Crystal record: Na3HClF (C2/m)

Na3HClF was modelled from Na3HF2 (P-3m1) by replacing 50% of the F by Cl in an ordered pattern.

How was it computed?
Structure relaxed by HSE06 in our DFT code. Relaxed separately: r2SCAN (our DFT code) and the machine-learned potential SevenNet-l3i5.

Computing times, on virtual CPUs of a shared AMD EPYC server
Method | k-points | One run
HSE06 (our DFT code) | 8×8×8 | 58 s on 12 CPUs
r2SCAN (our DFT code) | 8×8×8 | 2 min on 1 CPU
r2SCAN+D3(BJ) (our DFT code) | 8×8×8 | 60 s on 4 CPUs
HSEsol (our DFT code) | 5×5×5 | 64 s on 4 CPUs
SevenNet-l3i5 | n/a | under 1 s on 1 CPU
One run is the wall time to compute the 12-atom cell from scratch, at fixed geometry with those k-points, plus any analysis of its bands, orbitals and charges, which differs between methods. Semilocal runs correct the energies, forces and stresses of HSEsol (our DFT code) for a coarse k-mesh, and a single run's time leaves them out.

Where are the atoms?
The crystal is monoclinic (C2/m). Its primitive cell in fractional coordinates:
a, b, c = 3.573, 6.525, 9.486 Å; α, β, γ = 111.49°, 100.86°, 90°
H 0.2457 0.2821 0.4913
H 0.7543 0.7179 0.5087
Cl 0.9069 0.2302 0.8137
Cl 0.0931 0.7698 0.1863
F 0.4165 0.7488 0.833
F 0.5835 0.2512 0.167
Na 0 0 0
Na 0.5 0.5 0
Na 0.6772 0.0814 0.3544
Na 0.1636 0.4728 0.3271
Na 0.3228 0.9186 0.6456
Na 0.8364 0.5272 0.6729

What does the calculation predict?
Band gap (eV): HSE06 gives 4.67, r2SCAN gives 4.18
Formation energy (eV/atom): HSE06 gives −1.590, r2SCAN gives −1.701, SevenNet-l3i5 gives −1.520
Volume per atom (Å³): HSE06 gives 16.80, r2SCAN gives 16.40, SevenNet-l3i5 gives 17.05
Bulk modulus (GPa): SevenNet-l3i5 gives 24
Harmonic-mean electron mass (m_e): r2SCAN gives 0.509
Shear modulus (GPa): SevenNet-l3i5 gives 15

In HSE06 the gap is indirect. TASK in the program GPAW has no result, as it didn't converge within the allowed steps.

What is known of its stability?
At 0 K, PBEsol in our DFT code finds it unstable, with imaginary vibration at the zone centre (down to 54i cm⁻¹).